Relaxed structures: PbSn2SSe2

Films of PbSn2SSe2 with (10-10) faces were cut to different thicknesses. Each has the bulk's composition, and bare surfaces. Indices refer to the conventional cell of the ordered crystal (P-3m1). The in-plane lattice was held at the bulk's, and all atoms relaxed.

The (10-10) surface of PbSn2SSe2 (P-3m1), 3.6 Å film, relaxed in PBEsol (GPAW):
6
Lattice="4.1797 0 0 0 10.2655 0 0 0 15.4182" pbc="T T F"
Sn 0 4.264 6.142
Se 0 1.776 6.746
Pb 2.09 0 7.709
S 2.09 5.133 7.709
Se 0 8.489 8.672
Sn 0 6.002 9.276

The (10-10) surface of PbSn2SSe2 (P-3m1), 7.3 Å film, relaxed in PBEsol (GPAW):
12
Lattice="4.1797 0 0 0 10.2655 0 0 0 19.0454" pbc="T T F"
Se 0 8.728 6.23
Sn 0 3.224 7.135
Pb 2.09 0.015 7.199
S 2.09 4.616 7.905
Sn 0 6.992 8.489
Se 0 1.683 9.419
Se 2.09 8.583 9.626
Sn 2.09 3.273 10.556
S 0 5.65 11.14
Pb 0 10.251 11.846
Sn 2.09 7.042 11.91
Se 2.09 1.537 12.815

The (10-10) surface of PbSn2SSe2 (P-3m1), 10.9 Å film, relaxed in PBEsol (GPAW):
18
Lattice="4.1797 0 0 0 10.2655 0 0 0 22.6726" pbc="T T F"
Se 0 8.337 6.462
Sn 0 3.49 6.914
Pb 2.09 10.037 7.33
S 2.09 4.909 7.816
Sn 0 6.885 8.751
Se 0 1.815 9.003
Se 2.09 8.587 9.902
Sn 2.09 3.549 10.274
Pb 0 0 11.336
S 0 5.133 11.336
Sn 2.09 6.716 12.398
Se 2.09 1.678 12.771
Se 0 8.45 13.669
Sn 0 3.38 13.921
S 2.09 5.356 14.857
Pb 2.09 0.229 15.343
Sn 0 6.775 15.759
Se 0 1.929 16.211

The (10-10) surface of PbSn2SSe2 (P-3m1), 14.5 Å film, relaxed in PBEsol (GPAW):
24
Lattice="4.1797 0 0 0 10.2655 0 0 0 26.2998" pbc="T T F"
Se 0 8.267 6.432
Sn 0 3.576 6.797
Pb 2.09 9.944 7.379
S 2.09 4.965 7.695
Sn 0 6.881 8.733
Se 0 1.863 8.907
Se 2.09 8.523 9.914
Sn 2.09 3.491 10.154
Pb 0 0.037 11.327
S 0 5.091 11.483
Sn 2.09 6.651 12.549
Se 2.09 1.766 12.565
Se 0 8.5 13.735
Sn 0 3.615 13.751
S 2.09 5.174 14.817
Pb 2.09 10.229 14.973
Sn 0 6.775 16.146
Se 0 1.742 16.386
Se 2.09 8.402 17.393
Sn 2.09 3.384 17.567
S 0 5.3 18.605
Pb 0 0.322 18.921
Sn 2.09 6.689 19.503
Se 2.09 1.998 19.867
